Relaxed structures: BaSr7Si16

In BaSr7Si16, every Si atom was replaced by Ge, Sn or Pb. Each began in the structure of BaSr7Si16, and the atoms and the lattice relaxed within its symmetry.

BaSr7Si16 (Pm), relaxed in PBEsol:
{"group": "Pm", "cell": {"a": 8.544, "b": 6.399, "c": 10.981, "beta": 90.16}, "sites": [["Ba", "1b", 0.9827, 0.5, 0.1905], ["Si", "1a", 0.2018, 0, 0.5451], ["Si", "1a", 0.4315, 0, 0.4125], ["Si", "1a", 0.6929, 0, 0.9567], ["Si", "1a", 0.9184, 0, 0.0926], ["Si", "1b", 0.0766, 0.5, 0.903], ["Si", "1b", 0.3066, 0.5, 0.0377], ["Si", "1b", 0.5731, 0.5, 0.5926], ["Si", "1b", 0.802, 0.5, 0.4601], ["Si", "2c", 0.1977, 0.1873, 0.3564], ["Si", "2c", 0.3104, 0.3115, 0.8495], ["Si", "2c", 0.6834, 0.1868, 0.1457], ["Si", "2c", 0.8079, 0.3125, 0.6487], ["Sr", "1a", 0.0153, 0, 0.8077], ["Sr", "1a", 0.3378, 0, 0.0943], ["Sr", "1a", 0.5193, 0, 0.6939], ["Sr", "1a", 0.8446, 0, 0.4069], ["Sr", "1b", 0.1584, 0.5, 0.5946], ["Sr", "1b", 0.484, 0.5, 0.3076], ["Sr", "1b", 0.6562, 0.5, 0.9036]]}

BaSr7Ge16 (Pm), held on the lattice of BaSr7Si16, relaxed in PBEsol:
{"group": "Pm", "cell": {"a": 8.544, "b": 6.399, "c": 10.981, "beta": 90.16}, "sites": [["Ba", "1b", 0.982, 0.5, 0.1862], ["Ge", "1a", 0.1962, 0, 0.5522], ["Ge", "1a", 0.4414, 0, 0.407], ["Ge", "1a", 0.6879, 0, 0.95], ["Ge", "1a", 0.9283, 0, 0.0972], ["Ge", "1b", 0.0662, 0.5, 0.8975], ["Ge", "1b", 0.3131, 0.5, 0.045], ["Ge", "1b", 0.5633, 0.5, 0.5971], ["Ge", "1b", 0.8082, 0.5, 0.453], ["Ge", "2c", 0.1923, 0.1984, 0.3527], ["Ge", "2c", 0.3149, 0.2997, 0.8465], ["Ge", "2c", 0.6781, 0.1978, 0.1496], ["Ge", "2c", 0.8131, 0.3011, 0.6522], ["Sr", "1a", 0.0159, 0, 0.8119], ["Sr", "1a", 0.336, 0, 0.095], ["Sr", "1a", 0.5203, 0, 0.6899], ["Sr", "1a", 0.8446, 0, 0.4063], ["Sr", "1b", 0.1591, 0.5, 0.5942], ["Sr", "1b", 0.4835, 0.5, 0.3114], ["Sr", "1b", 0.6572, 0.5, 0.9039]]}
